Relaxed structures: GaAlBAs3

In GaAlBAs3, every As atom was replaced by N, P or Sb. Each began in the structure of GaAlBAs3, and the atoms and the lattice relaxed within its symmetry.

GaAlBAs3 (Imm2), relaxed in PBEsol (VASP):
{"group": "Imm2", "cell": {"a": 3.756, "b": 3.774, "c": 16.532}, "sites": [["Al", "2a", 0, 0, 0.3398], ["As", "2b", 0, 0.5, 0.2494], ["As", "2b", 0, 0.5, 0.5685], ["As", "2b", 0, 0.5, 0.9326], ["B", "2a", 0, 0, 0.0007], ["Ga", "2a", 0, 0, 0.6591]]}

GaAlBAs3 (Imm2), relaxed in PBEsol+D3(BJ)-ATM (our DFT code):
{"group": "Imm2", "cell": {"a": 3.72, "b": 3.738, "c": 16.407}, "sites": [["Al", "2a", 0, 0, 0.3398], ["As", "2b", 0, 0.5, 0.2494], ["As", "2b", 0, 0.5, 0.5683], ["As", "2b", 0, 0.5, 0.9328], ["B", "2a", 0, 0, 0.0006], ["Ga", "2a", 0, 0, 0.659]]}

GaAlBAs3 (Imm2), relaxed in LDA (CP2K):
{"group": "Imm2", "cell": {"a": 3.727, "b": 3.745, "c": 16.371}, "sites": [["Al", "2a", 0, 0, 0.3398], ["As", "2b", 0, 0.5, 0.2498], ["As", "2b", 0, 0.5, 0.5685], ["As", "2b", 0, 0.5, 0.9323], ["B", "2a", 0, 0, 0.0005], ["Ga", "2a", 0, 0, 0.6592]]}

GaAlBN3 (Imm2), relaxed in HSE06 (our DFT code):
{"group": "Imm2", "cell": {"a": 2.903, "b": 2.912, "c": 12.829}, "sites": [["Al", "2a", 0, 0, 0.3428], ["B", "2a", 0, 0, 0.9983], ["Ga", "2a", 0, 0, 0.6587], ["N", "2b", 0, 0.5, 0.2545], ["N", "2b", 0, 0.5, 0.563], ["N", "2b", 0, 0.5, 0.9328]]}

GaAlBN3 (Imm2), relaxed in PBEsol+D3(BJ)-ATM (our DFT code):
{"group": "Imm2", "cell": {"a": 2.892, "b": 2.903, "c": 12.818}, "sites": [["Al", "2a", 0, 0, 0.3427], ["B", "2a", 0, 0, 0.9984], ["Ga", "2a", 0, 0, 0.6585], ["N", "2b", 0, 0.5, 0.2543], ["N", "2b", 0, 0.5, 0.5627], ["N", "2b", 0, 0.5, 0.9334]]}

GaAlBP3 (Imm2), relaxed in PBEsol+D3(BJ)-ATM (our DFT code):
{"group": "Imm2", "cell": {"a": 3.557, "b": 3.576, "c": 15.817}, "sites": [["Al", "2a", 0, 0, 0.3403], ["B", "2a", 0, 0, 0.0008], ["Ga", "2a", 0, 0, 0.6584], ["P", "2b", 0, 0.5, 0.2491], ["P", "2b", 0, 0.5, 0.5672], ["P", "2b", 0, 0.5, 0.9343]]}

GaAlBSb3 (Imm2), relaxed in HSE06 (our DFT code):
{"group": "Imm2", "cell": {"a": 4.094, "b": 4.109, "c": 17.901}, "sites": [["Al", "2a", 0, 0, 0.3394], ["B", "2a", 0, 0, 0.0008], ["Ga", "2a", 0, 0, 0.6594], ["Sb", "2b", 0, 0.5, 0.2491], ["Sb", "2b", 0, 0.5, 0.5696], ["Sb", "2b", 0, 0.5, 0.9316]]}

GaAlBSb3 (Imm2), relaxed in PBEsol+D3(BJ)-ATM (our DFT code):
{"group": "Imm2", "cell": {"a": 4.044, "b": 4.063, "c": 17.697}, "sites": [["Al", "2b", 0, 0.5, 0.3395], ["B", "2b", 0, 0.5, 0.001], ["Ga", "2b", 0, 0.5, 0.6591], ["Sb", "2a", 0, 0, 0.2487], ["Sb", "2a", 0, 0, 0.5695], ["Sb", "2a", 0, 0, 0.9322]]}

GaAlBSb3 (Imm2), relaxed in LDA (CP2K):
{"group": "Imm2", "cell": {"a": 4.053, "b": 4.071, "c": 17.666}, "sites": [["Al", "2a", 0, 0, 0.3393], ["B", "2a", 0, 0, 0.0009], ["Ga", "2a", 0, 0, 0.6594], ["Sb", "2b", 0, 0.5, 0.249], ["Sb", "2b", 0, 0.5, 0.57], ["Sb", "2b", 0, 0.5, 0.9314]]}

GaAlBP3 (Imm2), held on the lattice of GaAlBAs3, relaxed in HSE06 (our DFT code):
{"group": "Imm2", "cell": {"a": 3.762, "b": 3.777, "c": 16.555}, "sites": [["Al", "2a", 0, 0, 0.34], ["B", "2a", 0, 0, 0.0004], ["Ga", "2a", 0, 0, 0.6593], ["P", "2b", 0, 0.5, 0.2499], ["P", "2b", 0, 0.5, 0.5683], ["P", "2b", 0, 0.5, 0.9321]]}

GaAlBP3 (Imm2), held on the lattice of GaAlBAs3, relaxed in PBEsol+D3(BJ)-ATM (our DFT code):
{"group": "Imm2", "cell": {"a": 3.72, "b": 3.738, "c": 16.408}, "sites": [["Al", "2b", 0, 0.5, 0.34], ["B", "2b", 0, 0.5, 0.0007], ["Ga", "2b", 0, 0.5, 0.6589], ["P", "2a", 0, 0, 0.2493], ["P", "2a", 0, 0, 0.5681], ["P", "2a", 0, 0, 0.9329]]}
